Relaxed structures: Te

The crystal structure of Te was changed from C2/m to Pmc21 or R-3m. The composition was held, and the atoms and the lattice relaxed within each structure's symmetry.

Te (C2/m), unstable to distortion according to a learned potential, relaxed in revTPSS (VASP):
{"group": "C2/m", "cell": {"a": 7.436, "b": 4.213, "c": 6.088, "beta": 90.71}, "sites": [["Te", "2a", 0, 0, 0], ["Te", "4i", 0.1899, 0.5, 0.661]]}

Te (Pmma), relaxed in r2SCAN (VASP):
{"group": "Pmma", "cell": {"a": 9.11, "b": 3.175, "c": 4.531}, "sites": [["Te", "2b", 0, 0.5, 0], ["Te", "2f", 0.25, 0.5, 0.4546]]}

Te (Pmma), relaxed in PBE (VASP):
{"group": "Pmma", "cell": {"a": 9.087, "b": 3.197, "c": 4.527}, "sites": [["Te", "2b", 0, 0.5, 0], ["Te", "2f", 0.25, 0.5, 0.4725]]}

Te (Pmma), relaxed in revTPSS (VASP) (doubtful: it relaxed to a cell whose proportions differ from the given one's by over 8%):
{"group": "Pmma", "cell": {"a": 9.53, "b": 3.139, "c": 4.261}, "sites": [["Te", "2b", 0, 0.5, 0], ["Te", "2f", 0.25, 0.5, 0.4586]]}

Te (Pm-3m), relaxed in revTPSS (VASP):
{"group": "Pm-3m", "cell": {"a": 3.17}, "sites": [["Te", "1b", 0.5, 0.5, 0.5]]}

Te (Pm-3m), relaxed in PBE+D3(BJ) (CP2K):
{"group": "Pm-3m", "cell": {"a": 3.168}, "sites": [["Te", "1b", 0.5, 0.5, 0.5]]}
